Crystal record: Pb2HgSnSe2S2 (Pm)

Pb2HgSnSe2S2 was derived from Pb2CdSnSe4 (P2/m) by making a 3 + 3 superlattice of Se and S (100) planes (on the ordered crystal's own axes), then replacing Cd by Hg.

How was it computed?
Structure relaxed by PBEsol in the program VASP. Relaxed separately: the machine-learned potential PET-MAD-S 1.6.

Computing times, on virtual CPUs of a shared Intel Xeon server
Method | k-points | One run
PBEsol (VASP) | 5×3×1 | 7.5 min on 2 CPUs
r2SCAN (VASP) | 5×3×1 | 9.4 min on 4 CPUs
MS-B86bl (VASP) | 5×3×1 | 8.4 min on 4 CPUs
N12-SX (VASP) | 3×2×1 | 6 min on 16 CPUs
HSE06 (VASP) | 4×2×1 | 13 min on 16 CPUs
PET-MAD-S 1.6 | n/a | under 1 s on 1 CPU
One run is the wall time to compute the 24-atom cell from scratch, at fixed geometry with those k-points, plus any analysis of its bands, orbitals and charges, which differs between methods. Semilocal runs correct the energies, forces and stresses of HSE06 (VASP) for a coarse k-mesh, and a single run's time leaves them out.

A machine-learned potential finds that this structure, once disturbed, distorts and gains at least 7 meV per atom. The formation energy's elemental references include the S8 molecule.

Where are the atoms?
The crystal is monoclinic (Pm). Its primitive cell in POSCAR format:
Pb2HgSnSe2S2
1.0
0 -4.1708 0
-0.0157 0 7.1677
-20.4108 0 -0.0187
S Se Hg Sn Pb
6 6 3 3 6
Direct
0 0.6195 0.0814
0 0.3502 0.4205
0 0.9766 0.2418
0.5 0.1502 0.0924
0.5 0.8978 0.3984
0.5 0.4586 0.2571
0 0.9848 0.7466
0 0.333 0.9283
0 0.7003 0.5897
0.5 0.5025 0.7541
0.5 0.8176 0.9221
0.5 0.1852 0.5737
0.5 0.4958 0.0084
0.5 0.8408 0.6653
0.5 0.1769 0.3269
0 0.3086 0.1673
0 0.6623 0.8366
0 0.0316 0.4887
0 0.985 0.0076
0 0.3458 0.665
0 0.6735 0.3302
0.5 0.8201 0.1668
0.5 0.1638 0.8372
0.5 0.5195 0.4941

What is known of its stability?
At 0 K, PET-MAD-S 1.6 finds it unstable, with imaginary vibration at the zone centre (down to 64i cm⁻¹).

What does the calculation predict?
Property | Method and value
Formation energy (eV/atom) | PBEsol gives −0.385, PET-MAD-S 1.6 gives −0.476
Volume per atom (Å³) | PBEsol gives 25.42, PET-MAD-S 1.6 gives 27.37

It has no band gap in PBEsol. It has none in HSE06 either.